Triclinic ScAlBr2Cl4 from first principles

This crystal was derived from ScAlCl6 (R-3; itself made from ScF3 by substitution) by replacing 33.3% of the Cl by Br in an ordered pattern.

The geometry is from PBE (VASP, 450 eV cutoff) under symmetry constraints. Single-point runs followed with G0W0@PBE (VASP). Values from the machine-learned potential PET-OMat-S follow a separate relaxation.

Computing times, on virtual CPUs of a shared server
Method | k-points | One run
PBE (VASP) | 5×5×5 | not given
MS2 (GPAW) | 5×5×5 | 13 min on 8 CPUs
G0W0@PBE (VASP) | 2×2×2 | not given
PET-OMat-S | n/a | 2.7 s on 1 CPU
One run is the wall time to compute the 8-atom cell from scratch, at fixed geometry with those k-points, plus any analysis of its bands, orbitals and charges, which differs between methods.

The G0W0@PBE gap is rough, as its k-mesh is coarse. The formation energy's elemental references include the Br2 molecule.

The crystal is triclinic (P-1). Its primitive cell in POSCAR format:
ScAlBr2Cl4
1.0
3.2769 -1.7245 -5.717
-3.1733 -1.8446 -5.6199
0.1557 3.6813 -5.7048
Al Cl Br Sc
1 4 2 1
Direct
0.5 0.5 0.5
0.7314 0.3921 0.1278
0.3906 0.1294 0.7446
0.2686 0.6079 0.8722
0.6094 0.8706 0.2554
0.1014 0.7411 0.4142
0.8986 0.2589 0.5858
0 0 0

Property | Method and value
Band gap (eV) | PBE gives 2.07, G0W0@PBE gives 4.43
Formation energy (eV/atom) | PBE gives −1.609, PET-OMat-S gives −1.749
Volume per atom (Å³) | PBE gives 25.02, PET-OMat-S gives 25.07
Bulk modulus (GPa) | PET-OMat-S gives 25
Harmonic-mean electron mass (m_e) | PBE gives 1.176
Harmonic-mean hole mass (m_e) | PBE gives 1.13

In PBE the gap is indirect; the valence edge is mainly Br p; the conduction edge is mainly Sc d.

At 0 K, PET-OMat-S finds no imaginary vibration in a supercell of 64 atoms. Its PBE energy of mixing from ScAlCl6 and ScAlBr6 in the R-3 structure is +9 meV/atom.